Relaxed structures: Mn3AgN

In Mn3AgN, one Mn atom in 18 (site 2 of 2) was replaced by Mg or Co. All runs used one cell of 30 atoms, in which the atoms and the lattice relaxed.

Mn3AgN (C222), spin-polarized, relaxed in PBEsol:
{"group": "C222", "cell": {"a": 5.521, "b": 5.523, "c": 3.786}, "sites": [["Ag", "2a", 0, 0, 0], ["Mn", "2b", 0, 0.5, 0], ["Mn", "4k", 0.25, 0.25, 0.4816], ["N", "2c", 0, 0.5, 0.5]]}

Mg substituting for Mn (site 2 of 2) in Mn3AgN (C222), 1 in 18, spin-polarized, relaxed in PBEsol:
{"group": "C222", "cell": {"a": 5.49, "b": 16.472, "c": 7.755}, "sites": [["Ag", "2a", 0, 0, 0], ["Ag", "2d", 0, 0, 0.5], ["Ag", "4g", 0, 0.3339, 0], ["Ag", "4h", 0, 0.3317, 0.5], ["Mg", "2b", 0, 0.5, 0], ["Mn", "2c", 0, 0.5, 0.5], ["Mn", "4g", 0, 0.1643, 0], ["Mn", "4h", 0, 0.1684, 0.5], ["Mn", "4k", 0.25, 0.25, 0.2369], ["Mn", "4k", 0.25, 0.25, 0.7415], ["Mn", "8l", 0.2491, 0.4171, 0.7418], ["Mn", "8l", 0.2495, 0.4168, 0.2634], ["N", "4j", 0, 0.5, 0.2597], ["N", "8l", 0.0002, 0.1666, 0.25]]}

Co substituting for Mn (site 2 of 2) in Mn3AgN (C222), 1 in 18, spin-polarized, relaxed in PBEsol (doubtful):
{"group": "C222", "cell": {"a": 5.519, "b": 16.543, "c": 7.57}, "sites": [["Ag", "2a", 0, 0, 0], ["Ag", "2d", 0, 0, 0.5], ["Ag", "4g", 0, 0.3329, 0], ["Ag", "4h", 0, 0.334, 0.5], ["Co", "2b", 0, 0.5, 0], ["Mn", "2c", 0, 0.5, 0.5], ["Mn", "4g", 0, 0.167, 0], ["Mn", "4h", 0, 0.166, 0.5], ["Mn", "4k", 0.25, 0.25, 0.2415], ["Mn", "4k", 0.25, 0.25, 0.7394], ["Mn", "8l", 0.2478, 0.4172, 0.2548], ["Mn", "8l", 0.2488, 0.4174, 0.76], ["N", "4j", 0, 0.5, 0.2477], ["N", "8l", 0.0013, 0.1665, 0.7508]]}
